Relaxed structures: Zr3GeN2

One point defect at a time was put into Zr3GeN2: Ge vacancy; N-on-Ge antisite. The perfect cell has 36 atoms. Its lattice was held, and the atoms relaxed.

Zr3GeN2 (P63/mmc), relaxed in r2SCAN:
{"group": "P6_3/mmc", "cell": {"a": 3.233, "c": 19.221}, "sites": [["Ge", "2b", 0, 0, 0.25], ["N", "4f", "1/3", "2/3", 0.5679], ["Zr", "2a", 0, 0, 0], ["Zr", "4f", "1/3", "2/3", 0.1373]]}

Zr3GeN2 (P63/mmc), relaxed in PBEsol:
{"group": "P6_3/mmc", "cell": {"a": 3.205, "c": 19.114}, "sites": [["Ge", "2b", 0, 0, 0.25], ["N", "4f", "1/3", "2/3", 0.5685], ["Zr", "2a", 0, 0, 0], ["Zr", "4f", "1/3", "2/3", 0.1368]]}

A neutral Ge vacancy in Zr3GeN2 (P63/mmc), 36-atom cell, relaxed in r2SCAN:
{"group": "P-62m", "cell": {"a": 5.6, "c": 19.221}, "sites": [["Ge", "1a", 0, 0, 0], ["Ge", "2c", "1/3", "2/3", 0], ["Ge", "2d", "1/3", "2/3", 0.5], ["N", "6i", 0, 0.3322, 0.1842], ["N", "6i", 0, 0.662, 0.3208], ["Zr", "2e", 0, 0, 0.253], ["Zr", "4h", "1/3", "2/3", 0.253], ["Zr", "6i", 0, 0.3341, 0.3901], ["Zr", "6i", 0, 0.666, 0.1137]]}

A neutral Ge vacancy in Zr3GeN2 (P63/mmc), 36-atom cell, relaxed in PBEsol:
{"group": "P-62m", "cell": {"a": 5.551, "c": 19.114}, "sites": [["Ge", "1a", 0, 0, 0], ["Ge", "2c", "1/3", "2/3", 0], ["Ge", "2d", "1/3", "2/3", 0.5], ["N", "6i", 0, 0.3323, 0.1835], ["N", "6i", 0, 0.6621, 0.3216], ["Zr", "2e", 0, 0, 0.2532], ["Zr", "4h", "1/3", "2/3", 0.2528], ["Zr", "6i", 0, 0.3347, 0.3893], ["Zr", "6i", 0, 0.6663, 0.1143]]}

A neutral N-on-Ge antisite in Zr3GeN2 (P63/mmc), 36-atom cell, relaxed in r2SCAN:
{"group": "P31m", "cell": {"a": 5.6, "c": 19.221}, "sites": [["Ge", "1a", 0, 0, 0.2481], ["Ge", "2b", "1/3", "2/3", 0.248], ["Ge", "2b", "1/3", "2/3", 0.7454], ["N", "1a", 0, 0, 0.8089], ["N", "3c", 0, 0.3319, 0.431], ["N", "3c", 0, 0.3351, 0.0658], ["N", "3c", 0, 0.6635, 0.5668], ["N", "3c", 0, 0.6655, 0.9289], ["Zr", "1a", 0, 0, 0.4995], ["Zr", "1a", 0, 0, 0.9985], ["Zr", "2b", "1/3", "2/3", 0.4995], ["Zr", "2b", "1/3", "2/3", 0.9977], ["Zr", "3c", 0, 0.3211, 0.8579], ["Zr", "3c", 0, 0.3402, 0.6365], ["Zr", "3c", 0, 0.6658, 0.3607], ["Zr", "3c", 0, 0.6659, 0.1348]]}

A neutral N-on-Ge antisite in Zr3GeN2 (P63/mmc), 36-atom cell, relaxed in PBEsol:
{"group": "P31m", "cell": {"a": 5.551, "c": 19.114}, "sites": [["Ge", "1a", 0, 0, 0.2482], ["Ge", "2b", "1/3", "2/3", 0.2481], ["Ge", "2b", "1/3", "2/3", 0.7457], ["N", "1a", 0, 0, 0.8052], ["N", "3c", 0, 0.3318, 0.4306], ["N", "3c", 0, 0.3346, 0.0663], ["N", "3c", 0, 0.6637, 0.5682], ["N", "3c", 0, 0.6651, 0.9281], ["Zr", "1a", 0, 0, 0.5], ["Zr", "1a", 0, 0, 0.9981], ["Zr", "2b", "1/3", "2/3", 0.4996], ["Zr", "2b", "1/3", "2/3", 0.9975], ["Zr", "3c", 0, 0.3194, 0.8585], ["Zr", "3c", 0, 0.3403, 0.636], ["Zr", "3c", 0, 0.666, 0.3615], ["Zr", "3c", 0, 0.6662, 0.1342]]}
